Relaxed structures: MgCo6P4

In MgCo6P4, every Mg atom was replaced by Li or Al. Each began in the structure of MgCo6P4, and the atoms and the lattice relaxed within its symmetry.

MgCo6P4 (P-6m2), relaxed in LDA (VASP):
{"group": "P-6m2", "cell": {"a": 6.444, "c": 3.305}, "sites": [["Co", "3j", 0.535, 0.07, 0], ["Co", "3k", 0.1994, 0.3988, 0.5], ["Mg", "1a", 0, 0, 0], ["P", "1c", "1/3", "2/3", 0], ["P", "3k", 0.3748, 0.1874, 0.5]]}

MgCo6P4 (P-6m2), relaxed in vdW-DF3-opt2 (Quantum ESPRESSO):
{"group": "P-6m2", "cell": {"a": 6.527, "c": 3.343}, "sites": [["Co", "3j", 0.5349, 0.0699, 0], ["Co", "3k", 0.199, 0.3981, 0.5], ["Mg", "1a", 0, 0, 0], ["P", "1c", "1/3", "2/3", 0], ["P", "3k", 0.3733, 0.1867, 0.5]]}

LiCo6P4 (P-6m2), relaxed in LDA (VASP):
{"group": "P-6m2", "cell": {"a": 6.425, "c": 3.266}, "sites": [["Co", "3j", 0.5359, 0.0719, 0], ["Co", "3k", 0.2002, 0.4004, 0.5], ["Li", "1a", 0, 0, 0], ["P", "1c", "1/3", "2/3", 0], ["P", "3k", 0.367, 0.1835, 0.5]]}

AlCo6P4 (P-6m2), relaxed in LDA (VASP):
{"group": "P-6m2", "cell": {"a": 6.503, "c": 3.212}, "sites": [["Al", "1a", 0, 0, 0], ["Co", "3j", 0.5336, 0.0672, 0], ["Co", "3k", 0.1922, 0.3843, 0.5], ["P", "1c", "1/3", "2/3", 0], ["P", "3k", 0.3761, 0.188, 0.5]]}

AlCo6P4 (P-6m2), relaxed in vdW-DF3-opt2 (Quantum ESPRESSO):
{"group": "P-6m2", "cell": {"a": 6.589, "c": 3.248}, "sites": [["Al", "1a", 0, 0, 0], ["Co", "3j", 0.5336, 0.0672, 0], ["Co", "3k", 0.1914, 0.3828, 0.5], ["P", "1c", "1/3", "2/3", 0], ["P", "3k", 0.3749, 0.1875, 0.5]]}

AlCo6P4 (P-6m2), relaxed in r2SCAN+rVV10 (VASP):
{"group": "P-6m2", "cell": {"a": 6.547, "c": 3.234}, "sites": [["Al", "1a", 0, 0, 0], ["Co", "3j", 0.5335, 0.0669, 0], ["Co", "3k", 0.1918, 0.3836, 0.5], ["P", "1c", "1/3", "2/3", 0], ["P", "3k", 0.3732, 0.1866, 0.5]]}

AlCo6P4 (P-6m2), relaxed in HSE06 (our DFT code):
{"group": "P-6m2", "cell": {"a": 6.529, "c": 3.204}, "sites": [["Al", "1a", 0, 0, 0], ["Co", "3j", 0.5312, 0.0625, 0], ["Co", "3k", 0.1891, 0.3783, 0.5], ["P", "1c", "1/3", "2/3", 0], ["P", "3k", 0.3758, 0.1879, 0.5]]}
